Relaxed structures: PdNi3Au3In3

In PdNi3Au3In3, every Pd atom was replaced by Co, Cu, Ag or Sn. Each began in the structure of PdNi3Au3In3, and the atoms and the lattice relaxed within its symmetry.

CoNi3Au3In3 (P3m1), spin-polarized, relaxed in PBEsol (VASP):
{"group": "P3m1", "cell": {"a": 4.246, "c": 10.407}, "sites": [["Au", "1b", "1/3", "2/3", 0.495], ["Au", "1c", "2/3", "1/3", 0.3243], ["Au", "1c", "2/3", "1/3", 0.8216], ["Co", "1a", 0, 0, 0.9349], ["In", "1a", 0, 0, 0.1854], ["In", "1a", 0, 0, 0.6817], ["In", "1b", "1/3", "2/3", 0.9818], ["Ni", "1a", 0, 0, 0.434], ["Ni", "1c", "2/3", "1/3", 0.0709], ["Ni", "1c", "2/3", "1/3", 0.5703]]}

CuNi3Au3In3 (P3m1), relaxed in PBEsol (VASP):
{"group": "P3m1", "cell": {"a": 4.255, "c": 10.503}, "sites": [["Au", "1b", "1/3", "2/3", 0.491], ["Au", "1c", "2/3", "1/3", 0.3253], ["Au", "1c", "2/3", "1/3", 0.82], ["Cu", "1a", 0, 0, 0.9305], ["In", "1a", 0, 0, 0.1887], ["In", "1a", 0, 0, 0.6768], ["In", "1b", "1/3", "2/3", 0.9922], ["Ni", "1a", 0, 0, 0.4333], ["Ni", "1c", "2/3", "1/3", 0.0731], ["Ni", "1c", "2/3", "1/3", 0.5692]]}

AgNi3Au3In3 (P3m1), relaxed in PBEsol (VASP):
{"group": "P3m1", "cell": {"a": 4.301, "c": 10.725}, "sites": [["Ag", "1a", 0, 0, 0.9248], ["Au", "1b", "1/3", "2/3", 0.487], ["Au", "1c", "2/3", "1/3", 0.326], ["Au", "1c", "2/3", "1/3", 0.8078], ["In", "1a", 0, 0, 0.1957], ["In", "1a", 0, 0, 0.6675], ["In", "1b", "1/3", "2/3", 0.0177], ["Ni", "1a", 0, 0, 0.4325], ["Ni", "1c", "2/3", "1/3", 0.077], ["Ni", "1c", "2/3", "1/3", 0.564]]}

SnNi3Au3In3 (P3m1), relaxed in PBEsol (VASP):
{"group": "P3m1", "cell": {"a": 4.175, "c": 12.381}, "sites": [["Au", "1b", "1/3", "2/3", 0.4975], ["Au", "1c", "2/3", "1/3", 0.3543], ["Au", "1c", "2/3", "1/3", 0.7781], ["In", "1a", 0, 0, 0.2312], ["In", "1a", 0, 0, 0.6546], ["In", "1b", "1/3", "2/3", 0.0763], ["Ni", "1a", 0, 0, 0.441], ["Ni", "1c", "2/3", "1/3", 0.5662], ["Ni", "1c", "2/3", "1/3", 0.9901], ["Sn", "1a", 0, 0, 0.9106]]}
